Computed properties of CdIn2SiO4 (P-3m1)

This crystal was built from MgCu2SnO4 (P-3m1; itself made from CuGaO2 by substitution) by replacing Mg by Cd, then replacing Cu by In, then replacing Sn by Si.

PBE+D3(BJ): plane-wave DFT, gave the structure
r2SCAN+rVV10: meta-GGA DFT, relaxed for itself

Computing times, on virtual CPUs of a shared Intel Xeon (Granite Rapids) server
Method | k-points | One run
PBE+D3(BJ) | 13×13×2 | 62 s on 1 CPU
r2SCAN+rVV10 | 13×13×2 | 49 s on 1 CPU
One run is the wall time to compute the 8-atom cell from scratch, at fixed geometry with those k-points, plus any analysis of its bands, orbitals and charges, which differs between methods.

A machine-learned potential finds that this structure, once disturbed, distorts and gains at least 102 meV per atom. The density of states is a broadened average over interpolated bands, and can be 20% or more from the value at the Fermi level itself.

data_CdIn2SiO4
_symmetry_space_group_name_H-M 'P-3m1'
_symmetry_Int_Tables_number 164
_cell_length_a 2.989
_cell_length_b 2.989
_cell_length_c 15.076
_cell_angle_alpha 90
_cell_angle_beta 90
_cell_angle_gamma 120
loop_
_atom_site_label
_atom_site_fract_x
_atom_site_fract_y
_atom_site_fract_z
O1 0.3333 0.6667 0.4443
O2 0.3333 0.6667 0.0939
Cd1 0 0 0
In1 0.3333 0.6667 0.229
Si1 0 0 0.5

Formation energy (eV/atom): PBE+D3(BJ) gives −1.106, r2SCAN+rVV10 gives −1.280
Volume per atom (Å³): PBE+D3(BJ) gives 14.58, r2SCAN+rVV10 gives 14.36
Density of states at E_F (states/eV per atom): PBE+D3(BJ) gives 0.26, r2SCAN+rVV10 gives 0.20

It has no band gap in PBE+D3(BJ), and the states at the Fermi level are mainly O p.